Relaxed structures: Na2MgZnAs2

In Na2MgZnAs2, every Na atom was replaced by Li or K. Each began in the structure of Na2MgZnAs2, and the atoms and the lattice relaxed within its symmetry.

Na2MgZnAs2 (P-4m2), relaxed in r2SCAN (VASP):
{"group": "P-4m2", "cell": {"a": 4.241, "c": 7.104}, "sites": [["As", "2g", 0, 0.5, 0.7817], ["Mg", "1a", 0, 0, 0], ["Na", "2g", 0, 0.5, 0.3579], ["Zn", "1b", 0.5, 0.5, 0]]}

Na2MgZnAs2 (P-4m2), relaxed in MS2 (VASP):
{"group": "P-4m2", "cell": {"a": 4.211, "c": 7.076}, "sites": [["As", "2g", 0, 0.5, 0.7802], ["Mg", "1a", 0, 0, 0], ["Na", "2g", 0, 0.5, 0.3578], ["Zn", "1b", 0.5, 0.5, 0]]}

Li2MgZnAs2 (P-4m2), relaxed in r2SCAN (VASP):
{"group": "P-4m2", "cell": {"a": 4.109, "c": 6.594}, "sites": [["As", "2g", 0, 0.5, 0.758], ["Li", "2g", 0, 0.5, 0.3651], ["Mg", "1a", 0, 0, 0], ["Zn", "1b", 0.5, 0.5, 0]]}

Li2MgZnAs2 (P-4m2), relaxed in PBEsol (VASP):
{"group": "P-4m2", "cell": {"a": 4.083, "c": 6.576}, "sites": [["As", "2g", 0, 0.5, 0.7542], ["Li", "2g", 0, 0.5, 0.3594], ["Mg", "1a", 0, 0, 0], ["Zn", "1b", 0.5, 0.5, 0]]}

K2MgZnAs2 (P-4m2), relaxed in PBEsol (VASP):
{"group": "P-4m2", "cell": {"a": 4.382, "c": 7.787}, "sites": [["As", "2g", 0, 0.5, 0.8078], ["K", "2g", 0, 0.5, 0.3498], ["Mg", "1a", 0, 0, 0], ["Zn", "1b", 0.5, 0.5, 0]]}

K2MgZnAs2 (P-4m2), relaxed in MS2 (VASP):
{"group": "P-4m2", "cell": {"a": 4.4, "c": 7.835}, "sites": [["As", "2g", 0, 0.5, 0.8107], ["K", "2g", 0, 0.5, 0.3489], ["Mg", "1a", 0, 0, 0], ["Zn", "1b", 0.5, 0.5, 0]]}
